Computed properties of Mn2Fe2Ni (Fmm2)

The starting structure is that of Fe (Im-3m), with 2/5 of the Fe replaced by Mn and 1/5 of the Fe replaced by Ni in one ordered arrangement.

Method
Our DFT code relaxed the cell in PBE, with our DFT code's soft PAW datasets, plane waves to 420 eV, Gaussian smearing of 0.1 eV. That geometry also served for LDA (VASP). A copy was also relaxed with the machine-learned potential PET-OMat-S.

Computing times, on virtual CPUs of a shared Intel Xeon (Granite Rapids) server
Method | k-points | One run
PBE (our DFT code) | 15×15×15 | 2.5 min on 16 CPUs
LDA (VASP) | 15×15×15 | not given
PET-OMat-S | n/a | under 1 s on 1 CPU
One run is the wall time to compute the 5-atom cell from scratch, at fixed geometry with those k-points, plus any analysis of its bands, orbitals and charges, which differs between methods.

The density of states is a broadened average over interpolated bands, and can be 20% or more from the value at the Fermi level itself. The formation energy's elemental references include antiferromagnetic fcc Mn. Bulk Mn2Fe2Ni was computed with parallel spins. At its relaxed geometry under PBE, the lower of two antiparallel starts ends within 15 meV per magnetic atom, so the true order is left open.

Properties
Property | PBE | PET-OMat-S | LDA
Formation energy (eV/atom) | 0.068 | 0.037 | n/a
Spin moment per atom (μB) | 1.41 | n/a | 1.27
Volume per atom (Å³) | 11.27 | 11.28 | n/a
Bulk modulus (GPa) | n/a | 157 | n/a
Density of states at E_F (states/eV per atom) | 1.20 | n/a | 1.61

It has no band gap in PBE, and the states at the Fermi level are mainly Mn d and Fe d.

Stability
At 0 K, PET-OMat-S finds it unstable, with imaginary vibration in a supercell of 20 atoms (down to 31i cm⁻¹). In PBE it is unstable against its elements.

Structure
data_Mn2Fe2Ni
_symmetry_space_group_name_H-M 'Fmm2'
_symmetry_Int_Tables_number 42
_cell_length_a 2.892
_cell_length_b 3.951
_cell_length_c 19.718
_cell_angle_alpha 90
_cell_angle_beta 90
_cell_angle_gamma 90
loop_
_atom_site_label
_atom_site_fract_x
_atom_site_fract_y
_atom_site_fract_z
Mn1 0 0 0.0015
Mn2 0 0 0.5979
Fe1 0 0 0.1989
Fe2 0 0 0.8005
Ni1 0 0 0.4011